Mn3FeCo4 (Pmmm)

This crystal was modelled from Mn3FeNi4 (P2/m; itself made from NiMn by substitution) by replacing Ni by Co.

PBEsol: plane-wave DFT (VASP), gave the structure
PET-OMat-S: machine-learned potential, relaxed for itself

Computing times, on virtual CPUs of a shared Intel Xeon server
Method | k-points | One run
PBEsol (VASP) | 9×13×4 | not given
PET-OMat-S | n/a | under 1 s on 1 CPU
PBEsol+DMFT (w2dynamics) | 12×10×4 | 17 min on 16 CPUs
One run is the wall time to compute the 8-atom cell from scratch, at fixed geometry with those k-points, plus any analysis of its bands, orbitals and charges, which differs between methods. DMFT's k-points and times are for primitive cells, which can have fewer atoms, and one run covers its bands and all the iterations of its loop.

The formation energy's elemental references include antiferromagnetic fcc Mn. The density of states is a broadened average over interpolated bands, and can be 20% or more from the value at the Fermi level itself. The spins were started parallel, and another order may lie lower.

The crystal is orthorhombic (Pmmm). Its primitive cell in fractional coordinates:
a, b, c = 3.972, 2.808, 7.956 Å; α, β, γ = 90°, 90°, 90°
Mn 0 0 0
Mn 0.5 0 0.7504
Mn 0.5 0 0.2496
Fe 0 0 0.5
Co 0.5 0.5 0
Co 0 0.5 0.7471
Co 0.5 0.5 0.5
Co 0 0.5 0.2529

At 0 K, PET-OMat-S finds no imaginary vibration in a supercell of 64 atoms.

Formation energy (eV/atom): PBEsol gives 0.010, PET-OMat-S gives −0.062
Spin moment per atom (μB): PBEsol gives 2.10
Volume per atom (Å³): PBEsol gives 11.09, PET-OMat-S gives 11.66
Bulk modulus (GPa): PET-OMat-S gives 156
Density of states at E_F (states/eV per atom): PBEsol gives 0.81

It has no band gap in PBEsol, and the states at the Fermi level are mainly Mn d and Co d. Dynamical mean-field theory (PBEsol+DMFT in w2dynamics; U = 7.3 eV and J = 0.88 eV on Co d; U = 6.6 eV and J = 0.82 eV on Fe d; U = 6 eV and J = 0.76 eV on Mn d) describes the paramagnet at 600 K. Such results depend on U and J. The paramagnet is a bad metal, in which d electrons of Mn and Fe scatter too strongly to form quasiparticles, so it has no mass enhancement. It has unscreened d moments of up to 3.2 μB.